Relaxed structures: HfGeO4

In HfGeO4, every O atom was replaced by S or Se. Each began in the structure of HfGeO4, and the atoms and the lattice relaxed within its symmetry.

HfGeS4 (I41/a), relaxed in PBEsol (VASP):
{"group": "I4_1/a", "origin": 2, "cell": {"a": 5.886, "c": 13.017}, "sites": [["Ge", "4a", 0, 0.25, 0.125], ["Hf", "4b", 0, 0.25, 0.625], ["S", "16f", 0.1834, 0.0266, 0.7865]]}

HfGeSe4 (I41/a), relaxed in PBEsol (VASP):
{"group": "I4_1/a", "origin": 2, "cell": {"a": 6.235, "c": 13.736}, "sites": [["Ge", "4a", 0, 0.25, 0.125], ["Hf", "4b", 0, 0.25, 0.625], ["Se", "16f", 0.1902, 0.0292, 0.783]]}
